Relaxed structures: Co4Ni4N

A uniaxial stress strained Co4Ni4N along [001]. Positive strain is tensile. The atoms and the rest of the lattice relaxed, so that the only stress is the imposed one.

Co4Ni4N (I4/mmm), spin-polarized, relaxed in PBEsol:
{"group": "I4/mmm", "cell": {"a": 4.987, "c": 7.196}, "sites": [["Co", "8h", 0.2399, 0.2399, 0.5], ["N", "2a", 0, 0, 0], ["Ni", "4d", 0, 0.5, 0.25], ["Ni", "4e", 0, 0, 0.2592]]}

Co4Ni4N (I4/mmm), spin-polarized, relaxed in HSE06 (doubtful):
{"group": "I4/mmm", "cell": {"a": 5.164, "c": 7.446}, "sites": [["Co", "8h", 0.2358, 0.2358, 0.5], ["N", "2a", 0, 0, 0], ["Ni", "4d", 0, 0.5, 0.25], ["Ni", "4e", 0, 0, 0.2495]]}

Co4Ni4N (I4/mmm), +1.2% uniaxial strain along [001], spin-polarized, relaxed in PBEsol:
{"group": "I4/mmm", "cell": {"a": 4.969, "c": 7.283}, "sites": [["Co", "8h", 0.2392, 0.2392, 0.5], ["N", "2a", 0, 0, 0], ["Ni", "4d", 0, 0.5, 0.25], ["Ni", "4e", 0, 0, 0.2579]]}

Co4Ni4N (I4/mmm), +1.2% uniaxial strain along [001], spin-polarized, relaxed in HSE06 (doubtful):
{"group": "I4/mmm", "cell": {"a": 5.147, "c": 7.536}, "sites": [["Co", "8h", 0.2354, 0.2354, 0.5], ["N", "2a", 0, 0, 0], ["Ni", "4d", 0, 0.5, 0.25], ["Ni", "4e", 0, 0, 0.2483]]}

Co4Ni4N (I4/mmm), +2.4% uniaxial strain along [001], spin-polarized, relaxed in PBEsol:
{"group": "I4/mmm", "cell": {"a": 4.953, "c": 7.369}, "sites": [["Co", "8h", 0.2386, 0.2386, 0.5], ["N", "2a", 0, 0, 0], ["Ni", "4d", 0, 0.5, 0.25], ["Ni", "4e", 0, 0, 0.2568]]}

Co4Ni4N (I4/mmm), +2.4% uniaxial strain along [001], spin-polarized, relaxed in HSE06 (doubtful):
{"group": "I4/mmm", "cell": {"a": 5.132, "c": 7.626}, "sites": [["Co", "8h", 0.2351, 0.2351, 0.5], ["N", "2a", 0, 0, 0], ["Ni", "4d", 0, 0.5, 0.25], ["Ni", "4e", 0, 0, 0.2472]]}

Co4Ni4N (I4/mmm), +3.6% uniaxial strain along [001], spin-polarized, relaxed in PBEsol:
{"group": "I4/mmm", "cell": {"a": 4.938, "c": 7.455}, "sites": [["Co", "8h", 0.238, 0.238, 0.5], ["N", "2a", 0, 0, 0], ["Ni", "4d", 0, 0.5, 0.25], ["Ni", "4e", 0, 0, 0.2557]]}

Co4Ni4N (I4/mmm), +3.6% uniaxial strain along [001], spin-polarized, relaxed in HSE06 (doubtful):
{"group": "I4/mmm", "cell": {"a": 5.119, "c": 7.715}, "sites": [["Co", "8h", 0.2349, 0.2349, 0.5], ["N", "2a", 0, 0, 0], ["Ni", "4d", 0, 0.5, 0.25], ["Ni", "4e", 0, 0, 0.2461]]}

Co4Ni4N (I4/mmm), +3.6% uniaxial strain along [001], other dimensions held, spin-polarized, relaxed in PBEsol:
{"group": "I4/mmm", "cell": {"a": 4.987, "c": 7.455}, "sites": [["Co", "8h", 0.2384, 0.2384, 0.5], ["N", "2a", 0, 0, 0], ["Ni", "4d", 0, 0.5, 0.25], ["Ni", "4e", 0, 0, 0.2561]]}

Co4Ni4N (I4/mmm), +3.6% uniaxial strain along [001], other dimensions held, spin-polarized, relaxed in HSE06 (doubtful):
{"group": "I4/mmm", "cell": {"a": 5.164, "c": 7.715}, "sites": [["Co", "8h", 0.2351, 0.2351, 0.5], ["N", "2a", 0, 0, 0], ["Ni", "4d", 0, 0.5, 0.25], ["Ni", "4e", 0, 0, 0.2463]]}
